Relaxed structures: MoV3O8

In MoV3O8 at 6 GPa, every V atom was replaced by Nb or Ta. Each began in the structure of MoV3O8, and the atoms and the lattice relaxed at 6 GPa within its symmetry.

MoV3O8 (Cm), at 6 GPa, relaxed in LDA (our DFT code):
{"group": "Cm", "cell": {"a": 11.69, "b": 3.741, "c": 6.148, "beta": 110.32}, "sites": [["Mo", "2a", 0.099, 0.5, 0.6653], ["O", "2a", 0.0583, 0.5, 0.3207], ["O", "2a", 0.113, 0, 0.6684], ["O", "2a", 0.1566, 0.5, 0.9988], ["O", "2a", 0.2284, 0, 0.3407], ["O", "2a", 0.2753, 0.5, 0.658], ["O", "2a", 0.3436, 0, 0.0054], ["O", "2a", 0.3836, 0.5, 0.3303], ["O", "2a", 0.437, 0, 0.67], ["V", "2a", 0.2069, 0.5, 0.2852], ["V", "2a", 0.2966, 0, 0.7222], ["V", "2a", 0.4017, 0, 0.3348]]}

MoV3O8 (Cm), at 6 GPa, relaxed in PBE (CP2K):
{"group": "Cm", "cell": {"a": 12.358, "b": 3.705, "c": 6.379, "beta": 110.48}, "sites": [["Mo", "2a", 0.4105, 0, 0.3452], ["O", "2a", 0.065, 0.5, 0.3345], ["O", "2a", 0.131, 0, 0.6758], ["O", "2a", 0.1434, 0.5, 0.9892], ["O", "2a", 0.235, 0, 0.3432], ["O", "2a", 0.266, 0.5, 0.6631], ["O", "2a", 0.3571, 0, 0.0067], ["O", "2a", 0.3655, 0.5, 0.3203], ["O", "2a", 0.4391, 0, 0.6719], ["V", "2a", 0.0921, 0.5, 0.6567], ["V", "2a", 0.1939, 0.5, 0.264], ["V", "2a", 0.3015, 0, 0.7294]]}

MoNb3O8 (Cm), at 6 GPa, relaxed in LDA (our DFT code):
{"group": "Cm", "cell": {"a": 12.1, "b": 3.925, "c": 6.529, "beta": 110.34}, "sites": [["Mo", "2a", 0.102, 0.5, 0.6627], ["Nb", "2a", 0.2088, 0.5, 0.2735], ["Nb", "2a", 0.2876, 0, 0.7238], ["Nb", "2a", 0.4039, 0, 0.3442], ["O", "2a", 0.0623, 0.5, 0.3279], ["O", "2a", 0.1059, 0, 0.666], ["O", "2a", 0.155, 0.5, 0.9849], ["O", "2a", 0.2253, 0, 0.3472], ["O", "2a", 0.2768, 0.5, 0.6497], ["O", "2a", 0.3411, 0, 0.0132], ["O", "2a", 0.3927, 0.5, 0.3345], ["O", "2a", 0.4385, 0, 0.6724]]}

MoNb3O8 (Cm), at 6 GPa, relaxed in r2SCAN (our DFT code):
{"group": "Cm", "cell": {"a": 12.327, "b": 3.95, "c": 6.646, "beta": 110.52}, "sites": [["Mo", "2a", 0.1014, 0.5, 0.6632], ["Nb", "2a", 0.2054, 0.5, 0.2692], ["Nb", "2a", 0.2879, 0, 0.7301], ["Nb", "2a", 0.41, 0, 0.3519], ["O", "2a", 0.0645, 0.5, 0.3295], ["O", "2a", 0.1082, 0, 0.6702], ["O", "2a", 0.1508, 0.5, 0.9861], ["O", "2a", 0.2302, 0, 0.3465], ["O", "2a", 0.2753, 0.5, 0.6501], ["O", "2a", 0.345, 0, 0.0137], ["O", "2a", 0.3853, 0.5, 0.3222], ["O", "2a", 0.4359, 0, 0.6673]]}

MoNb3O8 (Cm), at 6 GPa, relaxed in PBE (CP2K):
{"group": "Cm", "cell": {"a": 12.399, "b": 3.981, "c": 6.698, "beta": 110.38}, "sites": [["Mo", "2a", 0.1017, 0.5, 0.6643], ["Nb", "2a", 0.2056, 0.5, 0.2698], ["Nb", "2a", 0.2886, 0, 0.7295], ["Nb", "2a", 0.4083, 0, 0.3493], ["O", "2a", 0.0641, 0.5, 0.3313], ["O", "2a", 0.1081, 0, 0.6704], ["O", "2a", 0.1507, 0.5, 0.9864], ["O", "2a", 0.2288, 0, 0.3461], ["O", "2a", 0.2757, 0.5, 0.651], ["O", "2a", 0.3455, 0, 0.0129], ["O", "2a", 0.3868, 0.5, 0.3223], ["O", "2a", 0.4363, 0, 0.6666]]}

MoTa3O8 (Cm), at 6 GPa, relaxed in LDA (our DFT code):
{"group": "Cm", "cell": {"a": 12.678, "b": 3.856, "c": 6.565, "beta": 111.23}, "sites": [["Mo", "2a", 0.4065, 0, 0.3469], ["O", "2a", 0.06, 0.5, 0.3214], ["O", "2a", 0.1319, 0, 0.6616], ["O", "2a", 0.1457, 0.5, 0.9778], ["O", "2a", 0.2344, 0, 0.3521], ["O", "2a", 0.2647, 0.5, 0.6557], ["O", "2a", 0.3541, 0, 0.0218], ["O", "2a", 0.3686, 0.5, 0.3278], ["O", "2a", 0.4418, 0, 0.6829], ["Ta", "2a", 0.0894, 0.5, 0.65], ["Ta", "2a", 0.1987, 0.5, 0.2696], ["Ta", "2a", 0.3042, 0, 0.7324]]}

MoTa3O8 (Cm), at 6 GPa, relaxed in PBE (CP2K):
{"group": "Cm", "cell": {"a": 12.854, "b": 3.894, "c": 6.689, "beta": 111.43}, "sites": [["Mo", "2a", 0.4078, 0, 0.3463], ["O", "2a", 0.0648, 0.5, 0.3296], ["O", "2a", 0.1331, 0, 0.6678], ["O", "2a", 0.1418, 0.5, 0.9791], ["O", "2a", 0.2331, 0, 0.3482], ["O", "2a", 0.2654, 0.5, 0.6597], ["O", "2a", 0.3574, 0, 0.0168], ["O", "2a", 0.3654, 0.5, 0.3212], ["O", "2a", 0.44, 0, 0.6804], ["Ta", "2a", 0.0882, 0.5, 0.6515], ["Ta", "2a", 0.198, 0.5, 0.2659], ["Ta", "2a", 0.3048, 0, 0.7334]]}
